Relaxed structures: Ge3Si

Films of Ge3Si with (11-20) faces were cut to different thicknesses. Hydrogen caps every broken bond. Indices refer to the conventional cell of the ordered crystal (R3m). On the cubic axes of the simpler crystal in which Si and Ge aren't told apart, (11-20) is of the type {110}. The in-plane lattice was held at the bulk's, and all atoms relaxed.

The (11-20) surface of Ge3Si (R3m), 6.0 Å film, hydrogen-capped, relaxed in PBE:
20
Lattice="6.952 0 0 -2.3181 6.5554 0 0 0 19.5736" pbc="T T F"
H 2.79 0.54 6.526
H 1.84 3.556 6.528
H 6.536 0.353 6.572
H 5.086 3.723 6.612
Si -1.143 3.258 7.845
Ge 1.115 4.092 7.794
Ge 1.176 6.55 7.801
Ge 5.807 0.845 7.854
Ge 2.288 0.807 9.787
Ge 2.316 3.281 9.787
Ge 4.659 4.112 9.787
Si -2.305 6.543 9.787
Ge 5.807 0.845 11.719
Si -1.143 3.258 11.728
Ge 1.115 4.092 11.779
Ge 1.176 6.55 11.773
H 6.536 0.353 13.002
H 2.79 0.54 13.048
H 1.84 3.556 13.046
H 5.086 3.723 12.962

The (11-20) surface of Ge3Si (R3m), 8.0 Å film, hydrogen-capped, relaxed in PBE:
24
Lattice="6.952 0 0 -2.3181 6.5554 0 0 0 21.5809" pbc="T T F"
H 2.793 0.549 6.519
H 1.838 3.551 6.517
H 6.549 0.349 6.591
H 5.072 3.722 6.625
Ge 1.114 4.093 7.782
Ge 1.177 6.549 7.792
Ge 5.805 0.845 7.864
Si -1.142 3.258 7.851
Ge 2.289 0.806 9.785
Ge 2.316 3.282 9.78
Ge 4.665 4.11 9.803
Si -2.312 6.548 9.806
Ge 3.475 0.004 11.8
Ge 5.824 0.832 11.778
Si -1.153 3.27 11.775
Ge 1.13 4.084 11.796
Ge 4.646 4.123 13.717
Si -2.301 6.536 13.73
Ge 2.273 0.815 13.799
Ge 2.336 3.271 13.789
H 6.231 0.445 14.956
H 5.39 3.627 14.99
H 2.997 0.273 15.064
H 1.634 3.827 15.062

The (11-20) surface of Ge3Si (R3m), 10.0 Å film, hydrogen-capped, relaxed in PBE:
28
Lattice="6.952 0 0 -2.3181 6.5554 0 0 0 23.5881" pbc="T T F"
H 2.801 0.551 6.509
H 1.829 3.548 6.51
H 6.556 0.353 6.6
H 5.064 3.721 6.638
Ge 1.112 4.094 7.778
Ge 1.178 6.548 7.785
Ge 5.806 0.845 7.871
Si -1.143 3.258 7.861
Ge 2.288 0.807 9.775
Ge 2.315 3.281 9.774
Ge 4.662 4.111 9.812
Si -2.31 6.548 9.813
Ge 3.477 0.004 11.794
Ge 5.829 0.83 11.794
Si 5.793 3.274 11.794
Ge 1.128 4.084 11.794
Ge 2.288 0.807 13.813
Ge 2.315 3.281 13.814
Ge 4.662 4.111 13.776
Si -2.31 6.548 13.775
Ge 5.806 0.845 15.717
Si -1.143 3.258 15.728
Ge 1.112 4.094 15.811
Ge 1.178 6.548 15.803
H 5.064 3.721 16.95
H 6.556 0.353 16.988
H 2.801 0.551 17.079
H 1.829 3.548 17.078

The (11-20) surface of Ge3Si (R3m), 12.0 Å film, hydrogen-capped, relaxed in PBE:
32
Lattice="6.952 0 0 -2.3181 6.5554 0 0 0 25.5953" pbc="T T F"
H 2.806 0.552 6.505
H 1.823 3.548 6.503
H 6.56 0.354 6.61
H 5.06 3.719 6.646
Ge 1.111 4.094 7.773
Ge 1.178 6.548 7.782
Ge 5.805 0.845 7.879
Si -1.143 3.258 7.867
Ge 2.287 0.808 9.771
Ge 2.316 3.28 9.768
Ge 4.662 4.111 9.819
Si -2.31 6.548 9.821
Ge 3.476 0.003 11.788
Ge 5.827 0.831 11.803
Si -1.157 3.274 11.8
Ge 1.128 4.085 11.785
Ge 2.287 0.807 13.81
Ge 2.317 3.28 13.808
Ge 4.668 4.108 13.792
Si -2.316 6.552 13.795
Ge 3.475 0.003 15.827
Ge 5.821 0.833 15.776
Si -1.151 3.27 15.774
Ge 1.128 4.086 15.824
Ge 4.646 4.123 17.717
Si -2.302 6.536 17.729
Ge 2.27 0.816 17.822
Ge 2.337 3.271 17.813
H 6.219 0.441 18.949
H 5.401 3.631 18.985
H 2.982 0.27 19.092
H 1.647 3.83 19.091
